Crystal record: CoAu3AgCd3 (P4mm)

This crystal was derived from CoNi3AgCd3 (P4mm; itself made from PdCu3 by substitution) by replacing Ni by Au.

Method
The geometry is from PBE (VASP, 450 eV cutoff) under symmetry constraints. Values from the machine-learned potential PET-OMat-S follow a separate relaxation.

Computing times, on virtual CPUs of a shared server
Method | k-points | One run
PBE (VASP) | 9×9×5 | 2.1 min on 4 CPUs
PET-OMat-S | n/a | under 1 s on 1 CPU
One run is the wall time to compute the 8-atom cell from scratch, at fixed geometry with those k-points, plus any analysis of its bands, orbitals and charges, which differs between methods.

The density of states is a broadened average over interpolated bands, and can be 20% or more from the value at the Fermi level itself. The spins were started parallel, and another order may lie lower.

Structure
The crystal is tetragonal (P4mm). Its primitive cell in extended XYZ format, in Å:
8
Lattice="4.2651 0 0 0 4.2651 0 0 0 7.9835" pbc="T T T"
Co 0 0 0.104
Au 2.133 0 1.925
Au 0 2.133 1.925
Au 2.133 2.133 3.97
Ag 0 0 3.92
Cd 2.133 2.133 0.075
Cd 2.133 0 6.016
Cd 0 2.133 6.016

Stability
At 0 K, PET-OMat-S finds no imaginary vibration in a supercell of 32 atoms. In PBE it is unstable against its elements.

Properties
Property | PBE | PET-OMat-S
Formation energy (eV/atom) | 0.049 | 0.034
Spin moment per atom (μB) | 0.18 | n/a
Volume per atom (Å³) | 18.15 | 18.11
Bulk modulus (GPa) | n/a | 97
Density of states at E_F (states/eV per atom) | 0.56 | n/a

It has no band gap in PBE, and the states at the Fermi level are mainly Co d.